Relaxed structures: Ga4NPAs2

In Ga4NPAs2, every Ga atom was replaced by B, Al or In. Each began in the structure of Ga4NPAs2, and the atoms and the lattice relaxed within its symmetry.

Al4NPAs2 (P-4m2), held on the lattice of Ga4NPAs2, relaxed in r2SCAN (our DFT code):
{"group": "P-4m2", "cell": {"a": 3.777, "c": 10.548}, "sites": [["Al", "2g", 0, 0.5, 0.1352], ["Al", "2g", 0, 0.5, 0.58], ["As", "2f", 0.5, 0.5, 0.2773], ["N", "1d", 0, 0, 0.5], ["P", "1a", 0, 0, 0]]}

Al4NPAs2 (P-4m2), held on the lattice of Ga4NPAs2, relaxed in PBEsol (our DFT code):
{"group": "P-4m2", "cell": {"a": 3.77, "c": 10.546}, "sites": [["Al", "2g", 0, 0.5, 0.1355], ["Al", "2g", 0, 0.5, 0.578], ["As", "2f", 0.5, 0.5, 0.2784], ["N", "1d", 0, 0, 0.5], ["P", "1a", 0, 0, 0]]}

Al4NPAs2 (P-4m2), held on the lattice of Ga4NPAs2, relaxed in SCAN (VASP):
{"group": "P-4m2", "cell": {"a": 3.782, "c": 10.537}, "sites": [["Al", "2g", 0, 0.5, 0.135], ["Al", "2g", 0, 0.5, 0.5798], ["As", "2f", 0.5, 0.5, 0.2772], ["N", "1d", 0, 0, 0.5], ["P", "1a", 0, 0, 0]]}
